Relaxed structures: WMoS2Te2

In strained WMoS2Te2, one Mo atom in 4 was replaced by Cr, Re or Bi. All runs used one cell of 24 atoms, in which the atoms and the lattice normal to the strained plane relaxed.

WMoS2Te2 (P-6m2), under -1.6% of biaxial strain in the (0001) plane (on the ordered crystal's own axes), relaxed in rVV10:
{"group": "P-6m2", "cell": {"a": 3.344, "c": 13.436}, "sites": [["Mo", "1d", "1/3", "2/3", 0.5], ["S", "2g", 0, 0, 0.3856], ["Te", "2h", "1/3", "2/3", 0.1443], ["W", "1a", 0, 0, 0]]}

Cr substituting for Mo in WMoS2Te2 (P-6m2), under -1.6% of biaxial strain in the (0001) plane (on the ordered crystal's own axes), 1 in 4, spin-polarized, relaxed in rVV10:
{"group": "P-6m2", "cell": {"a": 6.688, "c": 13.366}, "sites": [["Cr", "1b", 0, 0, 0.5], ["Mo", "3k", 0.0018, 0.5009, 0.5], ["S", "2h", "1/3", "2/3", 0.3849], ["S", "6n", 0.3239, 0.1619, 0.3885], ["Te", "2g", 0, 0, 0.1453], ["Te", "6n", 0.5001, 0.0001, 0.1456], ["W", "1c", "1/3", "2/3", 0], ["W", "3j", 0.3336, 0.1668, 0]]}

Re substituting for Mo in WMoS2Te2 (P-6m2), under -1.6% of biaxial strain in the (0001) plane (on the ordered crystal's own axes), 1 in 4, spin-polarized, relaxed in rVV10:
{"group": "P-6m2", "cell": {"a": 6.688, "c": 13.394}, "sites": [["Mo", "3k", 0.0028, 0.5014, 0.5], ["Re", "1b", 0, 0, 0.5], ["S", "2h", "1/3", "2/3", 0.385], ["S", "6n", 0.3297, 0.1649, 0.3872], ["Te", "2g", 0, 0, 0.1447], ["Te", "6n", 0.5, 0.0001, 0.1447], ["W", "1c", "1/3", "2/3", 0], ["W", "3j", 0.3332, 0.1666, 0]]}
